Relaxed structures: Ga2Al3P3As2

Films of Ga2Al3P3As2 with (010) faces were cut to different thicknesses. Each has the bulk's composition, and bare surfaces. Indices refer to the conventional cell of the ordered crystal (Cm). The in-plane lattice was held at the bulk's, and all atoms relaxed.

Ga2Al3P3As2 (Cm), relaxed in PBEsol (VASP):
{"group": "Cm", "cell": {"a": 12.994, "b": 3.922, "c": 9.597, "beta": 119.52}, "sites": [["Al", "2a", 0.0953, 0.5, 0.3974], ["Al", "2a", 0.1995, 0, 0.791], ["Al", "2a", 0.3034, 0.5, 0.2011], ["As", "2a", 0.1982, 0, 0.0455], ["As", "2a", 0.3015, 0.5, 0.4549], ["Ga", "2a", 0.4062, 0, 0.6109], ["Ga", "2a", 0.4954, 0.5, 0.9996], ["P", "2a", 0.0002, 0, 0.2494], ["P", "2a", 0.1001, 0.5, 0.6475], ["P", "2a", 0.4002, 0, 0.8528]]}

The (010) surface of Ga2Al3P3As2 (Cm), 3.9 Å film, relaxed in PBEsol (VASP):
20
Lattice="11.7494 0 0 -2.6087 9.2358 0 0 0 14.9609" pbc="T T F"
As 8.071 1.314 6.166
As 2.79 3.148 6.159
P 4.127 6.856 6.32
P 9.383 5.029 6.378
P -1.117 8.678 6.412
Al 3.045 0.977 7.233
Al 9.604 2.872 7.238
Ga 4.358 4.704 7.169
Al 5.652 8.366 7.23
Ga -0.862 6.544 7.3
Ga 6.317 1.926 7.661
Al 1.082 3.749 7.731
Al 7.616 5.595 7.728
Al 2.425 7.49 7.723
Ga 11.538 0.086 7.792
P 6.062 4.06 8.549
P 4.813 0.411 8.583
P -0.443 2.238 8.641
As 0.892 5.932 8.795
As 7.36 7.766 8.802

The (010) surface of Ga2Al3P3As2 (Cm), 5.9 Å film, relaxed in PBEsol (VASP):
30
Lattice="11.7494 0 0 -2.6087 9.2358 0 0 0 16.9219" pbc="T T F"
As 7.77 1.439 6.211
As 2.611 3.218 6.221
P 9.141 5.073 6.336
P 3.916 6.913 6.334
P -1.314 8.784 6.329
Al 3.09 0.93 6.89
Al 9.623 2.86 6.887
Ga 4.399 4.711 6.893
Ga -0.908 6.561 6.869
Al 5.641 8.383 6.853
P 4.772 0.382 8.461
Ga 6.709 1.801 8.461
P -0.462 2.239 8.461
Al 1.535 3.563 8.461
P 6.058 4.098 8.461
Al 8.078 5.392 8.461
As 0.843 5.944 8.461
Al 2.894 7.333 8.461
As 7.38 7.773 8.461
Ga -2.344 9.194 8.461
Al 3.09 0.93 10.032
Al 9.623 2.86 10.035
Ga 4.399 4.711 10.029
Ga -0.908 6.561 10.053
Al 5.641 8.383 10.069
P 9.141 5.073 10.586
P 3.916 6.913 10.588
P -1.314 8.784 10.593
As 7.77 1.439 10.71
As 2.611 3.218 10.701

The (010) surface of Ga2Al3P3As2 (Cm), 7.8 Å film, relaxed in PBEsol (VASP):
40
Lattice="11.7494 0 0 -2.6087 9.2358 0 0 0 18.8828" pbc="T T F"
As 7.76 1.434 6.184
As 2.634 3.216 6.174
P 9.154 5.071 6.323
P 3.916 6.915 6.335
P -1.336 8.791 6.344
Al 3.017 0.959 7.008
Al 9.549 2.872 6.995
Ga 4.346 4.727 6.997
Ga -0.956 6.587 6.974
Al 5.586 8.409 6.964
Ga 6.595 1.829 8.328
Al 1.428 3.608 8.287
Al 8 5.426 8.344
Al 2.809 7.368 8.364
Ga -2.444 9.223 8.383
P 4.703 0.399 8.525
P -0.52 2.263 8.503
P 6.009 4.122 8.509
As 0.784 5.972 8.517
As 7.318 7.784 8.53
As 7.963 1.354 10.366
As 2.748 3.166 10.353
P 9.273 5.017 10.358
P 4.051 6.881 10.38
P -1.17 8.74 10.374
Al 3.43 0.808 10.539
Al 9.988 2.75 10.519
Ga 4.735 4.605 10.5
Ga -0.584 6.447 10.555
Al 5.998 8.226 10.595
Ga 11.525 0.11 11.886
Ga 6.223 1.969 11.909
Al 1.016 3.791 11.919
Al 7.587 5.577 11.875
Al 2.37 7.49 11.888
P 11.095 2.297 12.547
P 5.843 4.173 12.539
P 4.584 0.453 12.559
As 0.581 6.052 12.699
As 7.204 7.834 12.709
